Relaxed structures: SrCuMnAs2

Films of SrCuMnAs2 with (100) faces were cut to different thicknesses. Each has the bulk's composition, and bare surfaces. The in-plane lattice was held at the bulk's, and all atoms relaxed.

The (100) surface of SrCuMnAs2 (I-4m2), 4.0 Å film, spin-polarized, relaxed in PBEsol (VASP):
10
Lattice="4.0303 0 0 0 11.8738 0 0 0 15.0151" pbc="T T F"
As 2.015 1.786 4.922
Mn 0 3.025 5.358
Sr 0 0.184 6.842
Cu 2.015 3.005 6.958
As 2.015 9.811 7.363
As 0 3.874 7.653
Cu 0 8.942 8.058
Sr 2.015 6.121 8.173
Mn 2.015 8.962 9.657
As 0 7.723 10.093

The (100) surface of SrCuMnAs2 (I-4m2), 6.0 Å film, spin-polarized, relaxed in PBEsol (VASP):
15
Lattice="4.0303 0 0 0 11.8738 0 0 0 17.0303" pbc="T T F"
As 2.015 1.715 6.344
Sr 2.015 5.872 6.525
As 2.015 10.175 6.516
Mn 0 2.895 6.665
Cu 0 9.08 6.844
Sr 0 0.049 8.515
Cu 2.015 2.922 8.515
As 0 4.421 8.515
As 0 7.406 8.515
Mn 2.015 8.844 8.515
Cu 0 9.08 10.187
Mn 0 2.895 10.366
Sr 2.015 5.872 10.505
As 2.015 10.175 10.514
As 2.015 1.715 10.687

The (100) surface of SrCuMnAs2 (I-4m2), 8.1 Å film, spin-polarized, relaxed in PBEsol (VASP):
20
Lattice="4.0303 0 0 0 11.8738 0 0 0 19.0454" pbc="T T F"
As 2.015 2.008 5.555
Mn 0 3.21 5.92
As 2.015 9.611 6.903
Sr 2.015 6.427 6.998
Sr 0 0.103 7.322
Cu 0 8.78 7.707
Cu 2.015 3.03 7.786
As 0 4.403 8.011
Mn 2.015 8.669 9.288
As 2.015 1.254 9.547
As 0 7.191 9.498
Mn 0 2.732 9.757
As 2.015 10.34 11.034
Cu 2.015 2.843 11.338
Cu 0 8.967 11.26
Sr 2.015 6.04 11.723
Sr 0 0.49 12.048
As 0 3.674 12.142
Mn 2.015 9.146 13.125
As 0 7.945 13.491
